Crystal record: Ti2ZrAl6 (P6/mmm)

This crystal was built from Sc2ZrAl6 (P6/mmm) by replacing Sc by Ti.

How was it computed?
r2SCAN: meta-GGA DFT (our DFT code), gave the structure
HSE06: hybrid DFT (our DFT code), at the r2SCAN geometry
PBEsol: plane-wave DFT (our DFT code), relaxed for itself
PBEsol+SOC: plane-wave DFT (VASP), at the r2SCAN geometry

Computing times, on virtual CPUs of a shared AMD EPYC server
Method | k-points | One run
r2SCAN (our DFT code) | 5×5×9 | 24 s on 1 CPU
PBEsol (our DFT code) | 5×5×9 | 19 s on 1 CPU
PBEsol+SOC (VASP) | 5×5×9 | not given
MS0 (VASP) | 5×5×9 | not given
revTPSS (VASP) | 5×5×9 | not given
HSE06 (our DFT code) | 5×5×9 | 37 s on 4 CPUs
HISS (our DFT code) | 5×5×9 | 43 s on 4 CPUs
One run is the wall time to compute the 9-atom cell from scratch, at fixed geometry with those k-points, plus any analysis of its bands, orbitals and charges, which differs between methods.

A machine-learned potential finds that this structure, once disturbed, distorts and gains at least 18 meV per atom. HSE06 tends to make a metal's bands too wide and its moments too large, so a GGA is often nearer to measurement. The density of states is a broadened average over interpolated bands, and can be 20% or more from the value at the Fermi level itself.

What does the calculation predict?
Formation energy (eV/atom): r2SCAN gives −0.376, PBEsol gives −0.339
Volume per atom (Å³): r2SCAN gives 16.65, PBEsol gives 16.47
Bulk modulus (GPa): PBEsol gives 113
Density of states at E_F (states/eV per atom): r2SCAN gives 0.67, HSE06 gives 0.51, PBEsol gives 0.77, PBEsol+SOC gives 0.77
Shear modulus (GPa): PBEsol gives 61
Debye temperature from elasticity (K): PBEsol gives 516

It has no band gap in r2SCAN. It has none in HSE06 or HISS either.

What is known of its stability?
At 0 K, PBEsol finds no imaginary vibration at the zone centre, though the machine-learned potential PET-OMat-S finds it unstable, with imaginary vibration in a supercell of 36 atoms (down to 58i cm⁻¹).

Where are the atoms?
data_Ti2ZrAl6
_symmetry_space_group_name_H-M 'P6/mmm'
_symmetry_Int_Tables_number 191
_cell_length_a 7.584
_cell_length_b 7.584
_cell_length_c 3.008
_cell_angle_alpha 90
_cell_angle_beta 90
_cell_angle_gamma 120
loop_
_atom_site_label
_atom_site_fract_x
_atom_site_fract_y
_atom_site_fract_z
Al1 0 0.3371 0.5
Ti1 0.3333 0.6667 0
Zr1 0 0 0